Computed properties of InGa3AlN5 (P1)

InGa3AlN5 was modelled from InGa3AlN5 (Cm; itself made from GaN by substitution) by rearranging the Al and In atoms into a pattern of space group P1.

Method
The geometry is from PBE (VASP, 520 eV cutoff). Single-point runs followed with the hybrid HSE06@PBE (GPAW).

Computing times, on virtual CPUs of a shared server
Method | k-points | One run
PBE (VASP) | 4×4×3 | not given
HSE06@PBE (GPAW) | 2×2×2 | 2.9 min on 4 CPUs
One run is the wall time to compute the 20-atom cell from scratch, at fixed geometry with those k-points, plus any analysis of its bands, orbitals and charges, which differs between methods.

Structure
The crystal is triclinic (P1). Its primitive cell in fractional coordinates:
a, b, c = 5.653, 6.54, 7.279 Å; α, β, γ = 102.88°, 82.71°, 73.16°
N 0.942 0.2022 0.8399
N 0.9745 0.7391 0.8474
N 0.5391 0.0494 0.6427
N 0.5512 0.4997 0.6448
N 0.1467 0.8234 0.4496
N 0.1448 0.3286 0.4489
N 0.7579 0.1192 0.2406
N 0.7327 0.6365 0.2708
N 0.3241 0.9393 0.0682
N 0.3877 0.4151 0.0476
Al 0.6042 0.2944 0.7968
Al 0.9993 0.0027 0.0003
In 0.5957 0.8032 0.7987
In 0.0061 0.4941 0.0023
Ga 0.1946 0.1001 0.5944
Ga 0.2037 0.5972 0.5961
Ga 0.7971 0.907 0.4016
Ga 0.7977 0.3947 0.3994
Ga 0.3962 0.7034 0.2052
Ga 0.4046 0.2007 0.2046

Properties
Method | Band gap (eV) | Formation energy (eV/atom) | Volume per atom (Å³)
PBE | 1.37 | −0.509 | 12.29
HSE06@PBE | 2.53 | n/a | n/a

In PBE the gap is direct in this ordered cell; the valence edge is mainly N p; the conduction edge is mainly N s and Ga s. The tight-binding model GFN1-xTB disagrees on the volume per atom, giving 13.50 Å³. The machine-learned potential PET-OMAD-S disagrees on the formation energy, giving −0.640 eV/atom.

Stability
At 0 K, the machine-learned potential PET-OMAD-S finds no imaginary vibration in a supercell of 80 atoms.